Relaxed structures: HfZrN2

Biaxial strain was applied to HfZrN2 in the (0001) plane. Positive strain is tensile. Indices refer to the conventional cell of the ordered crystal (R-3m). On the cubic axes of the simpler crystal in which Zr and Hf aren't told apart, (0001) is of the type {111}. The atoms and the rest of the lattice relaxed, so that the only stress is the imposed one.

HfZrN2 (R-3m), -0.75% biaxial strain in the (0001) plane, relaxed in PBEsol (VASP):
{"group": "R-3m", "cell": {"a": 3.168, "c": 15.84}, "sites": [["Hf", "3a", 0, 0, 0], ["N", "6c", 0, 0, 0.2536], ["Zr", "3b", 0, 0, 0.5]]}

HfZrN2 (R-3m), -1.5% biaxial strain in the (0001) plane, relaxed in PBEsol (VASP):
{"group": "R-3m", "cell": {"a": 3.144, "c": 15.946}, "sites": [["Hf", "3b", 0, 0, 0.5], ["N", "6c", 0, 0, 0.2463], ["Zr", "3a", 0, 0, 0]]}

HfZrN2 (R-3m), -2.25% biaxial strain in the (0001) plane, relaxed in PBEsol (VASP):
{"group": "R-3m", "cell": {"a": 3.12, "c": 16.052}, "sites": [["Hf", "3b", 0, 0, 0.5], ["N", "6c", 0, 0, 0.2463], ["Zr", "3a", 0, 0, 0]]}

HfZrN2 (R-3m), -2.25% biaxial strain in the (0001) plane, other dimensions held, relaxed in PBEsol (VASP):
{"group": "R-3m", "cell": {"a": 3.12, "c": 15.739}, "sites": [["Hf", "3b", 0, 0, 0.5], ["N", "6c", 0, 0, 0.2466], ["Zr", "3a", 0, 0, 0]]}
